Relaxed structures: Ru2B3

One point defect at a time was put into Ru2B3: Ru-on-B antisite (6-fold site); Ru vacancy. The perfect cell has 40 atoms. Its lattice was held, and the atoms relaxed.

A neutral Ru-on-B antisite (6-fold site) in Ru2B3 (P63/mmc), 40-atom cell, relaxed in r2SCAN (VASP):
{"group": "P-6m2", "cell": {"a": 5.82, "c": 12.778}, "sites": [["B", "1d", "1/3", "2/3", 0.5], ["B", "2g", 0, 0, 0.2173], ["B", "2h", "1/3", "2/3", 0.2842], ["B", "3j", 0.0044, 0.5022, 0], ["B", "3k", 0.3312, 0.1656, 0.5], ["B", "6n", 0.0006, 0.5003, 0.2266], ["B", "6n", 0.3317, 0.1658, 0.2839], ["Ru", "1a", 0, 0, 0], ["Ru", "2g", 0, 0, 0.3911], ["Ru", "2h", "1/3", "2/3", 0.1118], ["Ru", "6n", 0.0002, 0.5001, 0.3924], ["Ru", "6n", 0.362, 0.181, 0.1183]]}

A neutral Ru-on-B antisite (6-fold site) in Ru2B3 (P63/mmc), 40-atom cell, relaxed in LDA (VASP):
{"group": "P-6m2", "cell": {"a": 5.755, "c": 12.693}, "sites": [["B", "1d", "1/3", "2/3", 0.5], ["B", "2g", 0, 0, 0.2176], ["B", "2h", "1/3", "2/3", 0.2842], ["B", "3j", 0.0037, 0.5019, 0], ["B", "3k", 0.3312, 0.1656, 0.5], ["B", "6n", 0.0013, 0.5006, 0.2265], ["B", "6n", 0.3318, 0.1659, 0.284], ["Ru", "1a", 0, 0, 0], ["Ru", "2g", 0, 0, 0.3913], ["Ru", "2h", "1/3", "2/3", 0.1117], ["Ru", "6n", 0.0002, 0.5001, 0.3926], ["Ru", "6n", 0.3615, 0.1808, 0.1183]]}

A neutral Ru vacancy in Ru2B3 (P63/mmc), 40-atom cell, relaxed in r2SCAN (VASP):
{"group": "P3m1", "cell": {"a": 5.82, "c": 12.778}, "sites": [["B", "1a", 0, 0, 0.5264], ["B", "1a", 0, 0, 0.7509], ["B", "1a", 0, 0, 0.9699], ["B", "1c", "2/3", "1/3", 0.0312], ["B", "1c", "2/3", "1/3", 0.2532], ["B", "1c", "2/3", "1/3", 0.4675], ["B", "3d", 0.0003, 0.5001, 0.9703], ["B", "3d", 0.0005, 0.5002, 0.5285], ["B", "3d", 0.0014, 0.5007, 0.7486], ["B", "3d", 0.1584, 0.3167, 0.2539], ["B", "3d", 0.1619, 0.3238, 0.467], ["B", "3d", 0.1674, 0.3348, 0.0315], ["Ru", "1a", 0, 0, 0.1423], ["Ru", "1c", "2/3", "1/3", 0.6391], ["Ru", "1c", "2/3", "1/3", 0.8599], ["Ru", "3d", 0.1656, 0.3312, 0.6387], ["Ru", "3d", 0.1669, 0.3338, 0.86], ["Ru", "3d", 0.5003, 0.0006, 0.1412], ["Ru", "3d", 0.5016, 0.0033, 0.36]]}

A neutral Ru vacancy in Ru2B3 (P63/mmc), 40-atom cell, relaxed in LDA (VASP):
{"group": "P3m1", "cell": {"a": 5.755, "c": 12.693}, "sites": [["B", "1a", 0, 0, 0.5274], ["B", "1a", 0, 0, 0.7507], ["B", "1a", 0, 0, 0.9696], ["B", "1c", "2/3", "1/3", 0.0316], ["B", "1c", "2/3", "1/3", 0.2526], ["B", "1c", "2/3", "1/3", 0.4676], ["B", "3d", 0.0002, 0.5001, 0.9703], ["B", "3d", 0.001, 0.5005, 0.5284], ["B", "3d", 0.0012, 0.5006, 0.7487], ["B", "3d", 0.1572, 0.3143, 0.2549], ["B", "3d", 0.1609, 0.3218, 0.4663], ["B", "3d", 0.1675, 0.3349, 0.0316], ["Ru", "1a", 0, 0, 0.1421], ["Ru", "1c", "2/3", "1/3", 0.6392], ["Ru", "1c", "2/3", "1/3", 0.8598], ["Ru", "3d", 0.1658, 0.3315, 0.6387], ["Ru", "3d", 0.1669, 0.3338, 0.8597], ["Ru", "3d", 0.5, 0.0001, 0.1416], ["Ru", "3d", 0.5017, 0.0033, 0.3598]]}
